Sr2BiTaO6 (Pmm2)

This crystal was built from Pb2BiTaO6 (Pmm2; itself made from PbTiO3 by substitution) by replacing Pb by Sr.

Structure relaxed by rVV10 in a DFT program. Also run on that structure: the hybrid r2SCANh.

Computing times, on virtual CPUs of a shared Intel Xeon (Granite Rapids) server
Method | k-points | One run
rVV10 | 6×3×4 | 41 s on 1 CPU
r2SCANh | 4×2×3 | 6.8 min on 1 CPU
One run is the wall time to compute the 10-atom cell from scratch, at fixed geometry with those k-points, plus any analysis of its bands, orbitals and charges, which differs between methods.

A machine-learned potential finds that this structure, once disturbed, distorts and gains at least 78 meV per atom. Spin-orbit coupling is left out of the properties listed below, though the crystal holds Bi. The geometry comes from the rVV10 functional, which tends to make lattice constants too large, by up to about 3%.

data_Sr2BiTaO6
_symmetry_space_group_name_H-M 'Pmm2'
_symmetry_Int_Tables_number 25
_cell_length_a 4.001
_cell_length_b 7.769
_cell_length_c 5.503
_cell_angle_alpha 90
_cell_angle_beta 90
_cell_angle_gamma 90
loop_
_atom_site_label
_atom_site_fract_x
_atom_site_fract_y
_atom_site_fract_z
O1 0.5 0.2876 0.5634
O2 0 0 0.5746
O3 0.5 0 0.9872
O4 0 0.5 0.4097
O5 0.5 0.5 0.0409
Ta1 0.5 0.5 0.3859
Sr1 0 0.2411 0.8496
Bi1 0.5 0 0.3952

Sr has 8 O at 2.41 to 3.15 Å; Ta has 5 O at 1.90 to 2.00 Å; Bi has 5 O at 2.23 to 2.42 Å.

Property | rVV10 | r2SCANh
Band gap (eV) | 1.68 | 2.65
Formation energy (eV/atom) | −2.612 | n/a
Volume per atom (Å³) | 17.11 | n/a
Highest TO phonon at Γ (cm⁻¹) | 748 | n/a

In rVV10 the gap is indirect; the valence edge is mainly O p.

At 0 K, rVV10 finds it unstable, with imaginary vibration at the zone centre (down to 61i cm⁻¹).